Relaxed structures: PtNi3O6

In PtNi3O6, every O atom was replaced by S or Se. Each began in the structure of PtNi3O6, and the atoms and the lattice relaxed within its symmetry.

PtNi3O6 (R3), spin-polarized, not the ground state, relaxed in PBEsol (VASP):
{"group": "R3", "cell": {"a": 4.965, "c": 13.41}, "sites": [["Ni", "3a", 0, 0, 0.0024], ["Ni", "3a", 0, 0, 0.2005], ["Ni", "3a", 0, 0, 0.4932], ["O", "9b", 0.0074, 0.3021, 0.0964], ["O", "9b", 0.0135, 0.6951, 0.597], ["Pt", "3a", 0, 0, 0.6928]]}

PtNi3O6 (R3), spin-polarized, not the ground state, relaxed in rVV10 (our DFT code):
{"group": "R3", "cell": {"a": 5.076, "c": 13.641}, "sites": [["Ni", "3a", 0, 0, 0.0028], ["Ni", "3a", 0, 0, 0.2025], ["Ni", "3a", 0, 0, 0.4906], ["O", "9b", 0.0055, 0.3004, 0.0959], ["O", "9b", 0.013, 0.6511, 0.2644], ["Pt", "3a", 0, 0, 0.6924]]}

PtNi3O6 (R3), spin-polarized, not the ground state, relaxed in r2SCAN+rVV10 (our DFT code):
{"group": "R3", "cell": {"a": 4.979, "c": 13.43}, "sites": [["Ni", "3a", 0, 0, 0.0045], ["Ni", "3a", 0, 0, 0.2028], ["Ni", "3a", 0, 0, 0.4906], ["O", "9b", 0.0046, 0.299, 0.0945], ["O", "9b", 0.0087, 0.6467, 0.2655], ["Pt", "3a", 0, 0, 0.6912]]}

PtNi3S6 (R3), relaxed in PBEsol (VASP):
{"group": "R3", "cell": {"a": 5.83, "c": 15.319}, "sites": [["Ni", "3a", 0, 0, 0.197], ["Ni", "3a", 0, 0, 0.4995], ["Ni", "3a", 0, 0, 0.9988], ["Pt", "3a", 0, 0, 0.6965], ["S", "9b", 0.0072, 0.6926, 0.594], ["S", "9b", 0.0142, 0.3037, 0.0984]]}

PtNi3S6 (R3), relaxed in rVV10 (our DFT code):
{"group": "R3", "cell": {"a": 5.97, "c": 15.753}, "sites": [["Ni", "3a", 0, 0, 0.1968], ["Ni", "3a", 0, 0, 0.4992], ["Ni", "3a", 0, 0, 0.9993], ["Pt", "3a", 0, 0, 0.6958], ["S", "9b", 0.007, 0.6917, 0.5943], ["S", "9b", 0.0132, 0.305, 0.0983]]}

PtNi3S6 (R3), relaxed in r2SCAN+rVV10 (our DFT code):
{"group": "R3", "cell": {"a": 5.852, "c": 15.505}, "sites": [["Ni", "3a", 0, 0, 0.4995], ["Ni", "3a", 0, 0, 0.8046], ["Ni", "3a", 0, 0, 0.9994], ["Pt", "3a", 0, 0, 0.3047], ["S", "9b", 0.0247, 0.6737, 0.0724], ["S", "9b", 0.0408, 0.3609, 0.5685]]}

PtNi3Se6 (R3), relaxed in PBEsol (VASP):
{"group": "R3", "cell": {"a": 6.176, "c": 15.982}, "sites": [["Ni", "3a", 0, 0, 0.1976], ["Ni", "3a", 0, 0, 0.4995], ["Ni", "3a", 0, 0, 0.998], ["Pt", "3a", 0, 0, 0.6969], ["Se", "9b", 0.0069, 0.692, 0.594], ["Se", "9b", 0.0144, 0.3039, 0.0984]]}

PtNi3Se6 (R3), relaxed in rVV10 (our DFT code):
{"group": "R3", "cell": {"a": 6.329, "c": 16.477}, "sites": [["Ni", "3a", 0, 0, 0.1972], ["Ni", "3a", 0, 0, 0.4995], ["Ni", "3a", 0, 0, 0.9986], ["Pt", "3a", 0, 0, 0.6961], ["Se", "9b", 0.0068, 0.6911, 0.5941], ["Se", "9b", 0.0135, 0.305, 0.0984]]}

PtNi3Se6 (R3), relaxed in r2SCAN+rVV10 (our DFT code):
{"group": "R3", "cell": {"a": 6.181, "c": 16.223}, "sites": [["Ni", "3a", 0, 0, 0.1958], ["Ni", "3a", 0, 0, 0.5007], ["Ni", "3a", 0, 0, 0.9999], ["Pt", "3a", 0, 0, 0.6955], ["Se", "9b", 0.0066, 0.6911, 0.5942], ["Se", "9b", 0.0135, 0.3056, 0.0982]]}
